Relaxed structures: Au3In4Sn2

One point defect at a time was put into Au3In4Sn2: Sn vacancy; Au-on-Sn antisite; Sn interstitial. The perfect cell has 36 atoms. Its lattice was held, and the atoms relaxed.

A neutral Sn vacancy in Au3In4Sn2 (P-3m1), 36-atom cell, relaxed in r2SCAN:
{"group": "P3m1", "cell": {"a": 9.31, "c": 11.603}, "sites": [["Au", "1a", 0, 0, 0.487], ["Au", "1b", "1/3", "2/3", 0.8279], ["Au", "1c", "2/3", "1/3", 0.1818], ["Au", "3d", 0.1692, 0.3383, 0.1621], ["Au", "3d", 0.3417, 0.1709, 0.833], ["Au", "3d", 0.5011, 0.0022, 0.5037], ["In", "1b", "1/3", "2/3", 0.0679], ["In", "1b", "1/3", "2/3", 0.5797], ["In", "1c", "2/3", "1/3", 0.4336], ["In", "1c", "2/3", "1/3", 0.9298], ["In", "3d", 0.1571, 0.3142, 0.91], ["In", "3d", 0.1679, 0.3357, 0.4161], ["In", "3d", 0.3122, 0.1561, 0.5907], ["In", "3d", 0.3357, 0.1678, 0.0807], ["Sn", "1a", 0, 0, 0.2426], ["Sn", "3d", 0.0003, 0.5001, 0.7491], ["Sn", "3d", 0.003, 0.5015, 0.254]]}

A neutral Sn vacancy in Au3In4Sn2 (P-3m1), 36-atom cell, relaxed in PBEsol:
{"group": "P3m1", "cell": {"a": 9.316, "c": 11.415}, "sites": [["Au", "1a", 0, 0, 0.4879], ["Au", "1b", "1/3", "2/3", 0.8278], ["Au", "1c", "2/3", "1/3", 0.1801], ["Au", "3d", 0.1689, 0.3378, 0.1629], ["Au", "3d", 0.3412, 0.1706, 0.8332], ["Au", "3d", 0.5012, 0.0025, 0.5034], ["In", "1b", "1/3", "2/3", 0.0702], ["In", "1b", "1/3", "2/3", 0.5779], ["In", "1c", "2/3", "1/3", 0.4335], ["In", "1c", "2/3", "1/3", 0.928], ["In", "3d", 0.1571, 0.3143, 0.9095], ["In", "3d", 0.1676, 0.3352, 0.4176], ["In", "3d", 0.3133, 0.1566, 0.5892], ["In", "3d", 0.3353, 0.1677, 0.0816], ["Sn", "1a", 0, 0, 0.2421], ["Sn", "3d", 0, 0.5, 0.7507], ["Sn", "3d", 0.0025, 0.5013, 0.2524]]}

A neutral Au-on-Sn antisite in Au3In4Sn2 (P-3m1), 36-atom cell, relaxed in r2SCAN:
{"group": "P3m1", "cell": {"a": 9.31, "c": 11.603}, "sites": [["Au", "1a", 0, 0, 0.4834], ["Au", "1a", 0, 0, 0.7417], ["Au", "1b", "1/3", "2/3", 0.8299], ["Au", "1c", "2/3", "1/3", 0.1781], ["Au", "3d", 0.1686, 0.3371, 0.1634], ["Au", "3d", 0.3407, 0.1703, 0.8336], ["Au", "3d", 0.501, 0.0021, 0.505], ["In", "1b", "1/3", "2/3", 0.0716], ["In", "1b", "1/3", "2/3", 0.5813], ["In", "1c", "2/3", "1/3", 0.4308], ["In", "1c", "2/3", "1/3", 0.9266], ["In", "3d", 0.1586, 0.3171, 0.9115], ["In", "3d", 0.1684, 0.3368, 0.4163], ["In", "3d", 0.3132, 0.1566, 0.5897], ["In", "3d", 0.3362, 0.1681, 0.0813], ["Sn", "1a", 0, 0, 0.242], ["Sn", "3d", 0.0003, 0.5001, 0.7498], ["Sn", "3d", 0.0018, 0.5009, 0.2542]]}

A neutral Au-on-Sn antisite in Au3In4Sn2 (P-3m1), 36-atom cell, relaxed in PBEsol:
{"group": "P3m1", "cell": {"a": 9.316, "c": 11.415}, "sites": [["Au", "1a", 0, 0, 0.1775], ["Au", "1b", "1/3", "2/3", 0.4867], ["Au", "1b", "1/3", "2/3", 0.7457], ["Au", "1c", "2/3", "1/3", 0.8296], ["Au", "3d", 0.1631, 0.3261, 0.833], ["Au", "3d", 0.3312, 0.1656, 0.5043], ["Au", "3d", 0.5017, 0.0033, 0.1636], ["In", "1a", 0, 0, 0.4311], ["In", "1a", 0, 0, 0.9252], ["In", "1c", "2/3", "1/3", 0.0733], ["In", "1c", "2/3", "1/3", 0.5791], ["In", "3d", 0.0175, 0.5087, 0.9108], ["In", "3d", 0.1653, 0.3306, 0.0821], ["In", "3d", 0.1759, 0.3518, 0.5879], ["In", "3d", 0.5012, 0.0024, 0.4175], ["Sn", "1b", "1/3", "2/3", 0.2423], ["Sn", "3d", 0.3338, 0.1669, 0.7514], ["Sn", "3d", 0.3352, 0.1676, 0.2526]]}

A neutral Sn interstitial in Au3In4Sn2 (P-3m1), 36-atom cell, relaxed in r2SCAN:
{"group": "P-3m1", "cell": {"a": 9.31, "c": 11.603}, "sites": [["Au", "1b", 0, 0, 0.5], ["Au", "2d", "1/3", "2/3", 0.8172], ["Au", "3f", 0, 0.5, 0.5], ["Au", "6i", 0.1681, 0.3362, 0.1702], ["In", "2d", "1/3", "2/3", 0.0788], ["In", "2d", "1/3", "2/3", 0.5752], ["In", "6i", 0.1665, 0.333, 0.4201], ["In", "6i", 0.1773, 0.3546, 0.9173], ["Sn", "1a", 0, 0, 0], ["Sn", "2c", 0, 0, 0.2633], ["Sn", "6i", 0.0033, 0.5016, 0.2559]]}

A neutral Sn interstitial in Au3In4Sn2 (P-3m1), 36-atom cell, relaxed in PBEsol:
{"group": "P-3m1", "cell": {"a": 9.316, "c": 11.415}, "sites": [["Au", "1b", 0, 0, 0.5], ["Au", "2d", "1/3", "2/3", 0.8187], ["Au", "3f", 0, 0.5, 0.5], ["Au", "6i", 0.1673, 0.3346, 0.1695], ["In", "2d", "1/3", "2/3", 0.0802], ["In", "2d", "1/3", "2/3", 0.5744], ["In", "6i", 0.1668, 0.3336, 0.4216], ["In", "6i", 0.1767, 0.3535, 0.9153], ["Sn", "1a", 0, 0, 0], ["Sn", "2c", 0, 0, 0.2629], ["Sn", "6i", 0.0039, 0.5019, 0.254]]}
